Relaxed structures: Ge

The crystal structure of Ge was changed from P63/mmc to diamond or P43212. The composition was held, and the atoms and the lattice relaxed within each structure's symmetry.

Ge (P63/mmc), relaxed in PBE (GPAW):
{"group": "P6_3/mmc", "cell": {"a": 4.073, "c": 13.345}, "sites": [["Ge", "4e", 0, 0, 0.0932], ["Ge", "4f", "1/3", "2/3", 0.1558]]}

Ge (P63/mmc), relaxed in optB88-vdW (VASP):
{"group": "P6_3/mmc", "cell": {"a": 4.098, "c": 13.393}, "sites": [["Ge", "4e", 0, 0, 0.0934], ["Ge", "4f", "1/3", "2/3", 0.1556]]}

Ge (P63/mmc), relaxed in vdW-DF-cx (SIESTA):
{"group": "P6_3/mmc", "cell": {"a": 4.066, "c": 13.317}, "sites": [["Ge", "4e", 0, 0, 0.0933], ["Ge", "4f", "1/3", "2/3", 0.1558]]}

Ge (P43212), relaxed in PBE (GPAW):
{"group": "P4_32_12", "cell": {"a": 6.014, "c": 7.173}, "sites": [["Ge", "4a", 0.0865, 0.0865, 0], ["Ge", "8b", 0.1304, 0.669, 0.0002]]}

Ge (P43212), relaxed in optB88-vdW (VASP):
{"group": "P4_32_12", "cell": {"a": 6.068, "c": 7.182}, "sites": [["Ge", "4a", 0.0888, 0.0888, 0], ["Ge", "8b", 0.1309, 0.6712, 0.0045]]}
